Relaxed structures: MgSc5Pt4

Films of MgSc5Pt4 were cut with (110) or (101) faces. Each has the bulk's composition, and bare surfaces. Indices refer to the conventional cell of the ordered crystal (P4/mmm). On the cubic axes of the simpler crystal in which Mg and Pt aren't told apart, (110) is of the type {110} and (101) is of the type {510}. The in-plane lattice was held at the bulk's, and all atoms relaxed.

The (110) surface of MgSc5Pt4 (P4/mmm), 9.4 Å film, relaxed in r2SCAN:
40
Lattice="16.8221 0 0 0 4.7195 0 0 0 20.0874" pbc="T T F"
Mg 8.411 0 6.353
Sc 6.324 2.36 6.405
Sc 10.498 2.36 6.405
Sc 0 2.36 6.617
Sc 3.209 2.36 6.573
Sc 13.613 2.36 6.573
Pt 4.899 0 6.724
Pt 11.923 0 6.724
Pt 1.631 0 6.833
Pt 15.191 0 6.833
Mg 8.411 2.36 8.728
Sc 6.482 0 8.826
Sc 10.34 0 8.826
Pt 5.038 2.36 8.82
Pt 11.785 2.36 8.82
Sc 0 0 8.933
Sc 3.299 0 8.912
Sc 13.523 0 8.912
Pt 1.683 2.36 8.871
Pt 15.139 2.36 8.871
Pt 1.683 0 11.217
Pt 15.139 0 11.217
Sc 0 2.36 11.155
Sc 3.299 2.36 11.175
Sc 13.523 2.36 11.175
Pt 5.038 0 11.268
Pt 11.785 0 11.268
Sc 6.482 2.36 11.262
Sc 10.34 2.36 11.262
Mg 8.411 0 11.359
Pt 1.631 2.36 13.255
Pt 15.191 2.36 13.255
Pt 4.899 2.36 13.363
Pt 11.923 2.36 13.363
Sc 0 0 13.47
Sc 3.209 0 13.515
Sc 13.613 0 13.515
Sc 6.324 0 13.682
Sc 10.498 0 13.682
Mg 8.411 2.36 13.735

The (110) surface of MgSc5Pt4 (P4/mmm), 9.4 Å film, relaxed in PBEsol:
40
Lattice="16.2713 0 0 0 4.7259 0 0 0 20.0874" pbc="T T F"
Mg 8.136 0 6.311
Sc 6.168 2.363 6.414
Sc 10.103 2.363 6.414
Sc 3.118 2.363 6.54
Sc 13.153 2.363 6.54
Sc 0 2.363 6.568
Pt 4.756 0 6.72
Pt 11.515 0 6.72
Pt 1.576 0 6.795
Pt 14.695 0 6.795
Sc 6.302 0 8.833
Sc 9.969 0 8.833
Pt 1.612 2.363 8.837
Pt 4.853 2.363 8.786
Mg 8.136 2.363 8.757
Pt 11.418 2.363 8.786
Pt 14.659 2.363 8.837
Sc 0 0 8.924
Sc 3.189 0 8.911
Sc 13.082 0 8.911
Sc 0 2.363 11.163
Sc 3.189 2.363 11.177
Sc 13.082 2.363 11.177
Pt 1.612 0 11.251
Pt 4.853 0 11.301
Mg 8.136 0 11.33
Pt 11.418 0 11.301
Pt 14.659 0 11.251
Sc 6.302 2.363 11.254
Sc 9.969 2.363 11.254
Pt 1.576 2.363 13.293
Pt 14.695 2.363 13.293
Pt 4.756 2.363 13.368
Pt 11.515 2.363 13.368
Sc 0 0 13.52
Sc 3.118 0 13.547
Sc 13.153 0 13.547
Sc 6.168 0 13.674
Sc 10.103 0 13.674
Mg 8.136 2.363 13.776

The (101) surface of MgSc5Pt4 (P4/mmm), 9.8 Å film, relaxed in r2SCAN:
30
Lattice="17.1496 0 0 0 3.3372 0 0 0 22.1945" pbc="T T F"
Sc 10.096 0 6.441
Pt 1.387 1.669 6.977
Mg 7.28 1.669 7.128
Sc 13.302 0 7.321
Pt 4.41 1.669 7.464
Sc 16.655 0 7.955
Pt 11.27 1.669 8.126
Sc 2.546 0 8.682
Pt 14.562 1.669 9.019
Sc 5.512 0 9.179
Sc 9.216 0 9.433
Pt 0.573 1.669 10.067
Sc 12.462 0 10.335
Pt 4.061 1.669 10.959
Sc 15.764 0 11.097
Mg 7.189 1.669 11.097
Pt 10.317 1.669 11.235
Sc 1.916 0 11.859
Pt 13.805 1.669 12.128
Sc 5.161 0 12.762
Sc 8.866 0 13.015
Pt 16.965 1.669 13.176
Sc 11.832 0 13.513
Pt 3.107 1.669 14.069
Sc 14.872 0 14.24
Pt 9.967 1.669 14.731
Sc 1.075 0 14.873
Mg 7.098 1.669 15.066
Pt 12.991 1.669 15.218
Sc 4.282 0 15.753

The (101) surface of MgSc5Pt4 (P4/mmm), 9.8 Å film, relaxed in PBEsol:
30
Lattice="16.6109 0 0 0 3.3417 0 0 0 22.1945" pbc="T T F"
Sc 9.819 0 6.49
Pt 1.425 1.671 7.016
Mg 7.089 1.671 7.08
Sc 12.917 0 7.311
Pt 4.305 1.671 7.471
Sc 16.145 0 7.913
Pt 10.978 1.671 8.204
Sc 2.518 0 8.736
Sc 5.435 0 9.146
Pt 14.112 1.671 9.059
Sc 8.928 0 9.442
Pt 0.537 1.671 9.995
Sc 12.091 0 10.342
Pt 3.913 1.671 10.921
Sc 15.268 0 11.097
Mg 6.963 1.671 11.097
Pt 10.013 1.671 11.274
Sc 1.835 0 11.852
Pt 13.389 1.671 12.2
Sc 4.998 0 12.752
Sc 8.491 0 13.048
Pt 16.425 1.671 13.136
Sc 11.408 0 13.458
Pt 2.948 1.671 13.99
Sc 14.392 0 14.281
Pt 9.621 1.671 14.724
Sc 1.009 0 14.883
Mg 6.837 1.671 15.115
Pt 12.501 1.671 15.179
Sc 4.107 0 15.704
